Computed properties of IrPd2Sn4 (R-3m)

The starting structure is a calculated one from the Alexandria database (agm002307612).

Our DFT code relaxed the cell in r2SCAN, with our DFT code's soft PAW datasets, plane waves to 500 eV, Gaussian smearing of 0.1 eV. A copy was also relaxed with PBEsol (our DFT code) and the machine-learned potential PET-OMat-S.

Computing times, on virtual CPUs of a shared AMD EPYC server
Method | k-points | One run
r2SCAN (our DFT code) | 10×10×10 | 80 s on 2 CPUs
r2SCAN (VASP) | 10×10×10 | not given
PBEsol (our DFT code) | 10×10×10 | 90 s on 1 CPU
r2SCAN+SOC (our DFT code) | 10×10×10 | 2.8 min on 4 CPUs
HSE06 (our DFT code) | 10×10×10 | 2.9 min on 16 CPUs
HSE12 (our DFT code) | 10×10×10 | 3.6 min on 16 CPUs
PET-OMat-S | n/a | under 1 s on 1 CPU
One run is the wall time to compute the 7-atom cell from scratch, at fixed geometry with those k-points, plus any analysis of its bands, orbitals and charges, which differs between methods.

The density of states is a broadened average over interpolated bands, and can be 20% or more from the value at the Fermi level itself.

data_IrPd2Sn4
_symmetry_space_group_name_H-M 'R-3m'
_symmetry_Int_Tables_number 166
_cell_length_a 4.211
_cell_length_b 4.211
_cell_length_c 28.674
_cell_angle_alpha 90
_cell_angle_beta 90
_cell_angle_gamma 120
loop_
_atom_site_label
_atom_site_fract_x
_atom_site_fract_y
_atom_site_fract_z
Pd1 0 0 0.0967
Sn1 0 0 0.1987
Sn2 0 0 0.3759
Ir1 0 0 0

At 0 K, PBEsol finds no imaginary vibration at the zone centre.

Property | Method and value
Formation energy (eV/atom) | r2SCAN gives −0.350, PBEsol gives −0.393, PET-OMat-S gives −0.356
Volume per atom (Å³) | r2SCAN gives 20.97, PBEsol gives 20.63, PET-OMat-S gives 21.55
Bulk modulus (GPa) | PBEsol gives 117, PET-OMat-S gives 93
Density of states at E_F (states/eV per atom) | r2SCAN gives 0.32, PBEsol gives 0.34
Shear modulus (GPa) | PBEsol gives 38, PET-OMat-S gives 30
Debye temperature from elasticity (K) | PBEsol gives 238, PET-OMat-S gives 210
Highest phonon at Γ (cm⁻¹) | PBEsol gives 183, PET-OMat-S gives 168

It has no band gap in r2SCAN. It has none in HSE06 or HSE12 either.